Crystal record: NiCuSnBi (P3m1)

This crystal was built from AuCuSnBi (P3m1; itself made from SnCu by substitution) by replacing Au by Ni.

PBE: plane-wave DFT (VASP), gave the structure
PET-OMat-S: machine-learned potential, relaxed for itself
rSCAN: meta-GGA DFT (VASP), relaxed for itself

Computing times, on virtual CPUs of a shared server
Method | k-points | One run
PBE (VASP) | 10×10×7 | 1.9 min on 1 CPU
rSCAN (VASP) | 10×10×7 | 2.6 min on 2 CPUs
PET-OMat-S | n/a | under 1 s on 1 CPU
One run is the wall time to compute the 4-atom cell from scratch, at fixed geometry with those k-points, plus any analysis of its bands, orbitals and charges, which differs between methods.

The density of states is a broadened average over interpolated bands, and can be 20% or more from the value at the Fermi level itself. In a related crystal, the mean Fermi velocity still moved on a denser k-mesh. The properties listed below are for a state with no moment on Ni. The Fermi velocity is from interpolated bands, which at times puts it 10 to 20% too low.

data_NiCuSnBi
_symmetry_space_group_name_H-M 'P3m1'
_symmetry_Int_Tables_number 156
_cell_length_a 4.185
_cell_length_b 4.185
_cell_length_c 5.197
_cell_angle_alpha 90
_cell_angle_beta 90
_cell_angle_gamma 120
loop_
_atom_site_label
_atom_site_fract_x
_atom_site_fract_y
_atom_site_fract_z
Cu1 0 0 0.4929
Sn1 0.3333 0.6667 0.2296
Ni1 0 0 0.0087
Bi1 0.6667 0.3333 0.7688

At 0 K, PET-OMat-S finds no imaginary vibration in a supercell of 32 atoms.

Property | PBE | PET-OMat-S | rSCAN
Formation energy (eV/atom) | −0.048 | −0.041 | n/a
Volume per atom (Å³) | 19.70 | 19.48 | 19.06
Bulk modulus (GPa) | n/a | 83 | n/a
Density of states at E_F (states/eV per atom) | 0.44 | n/a | 0.41
Mean Fermi velocity (10⁵ m/s) | 7.7 | n/a | 8.2

It has no band gap in PBE.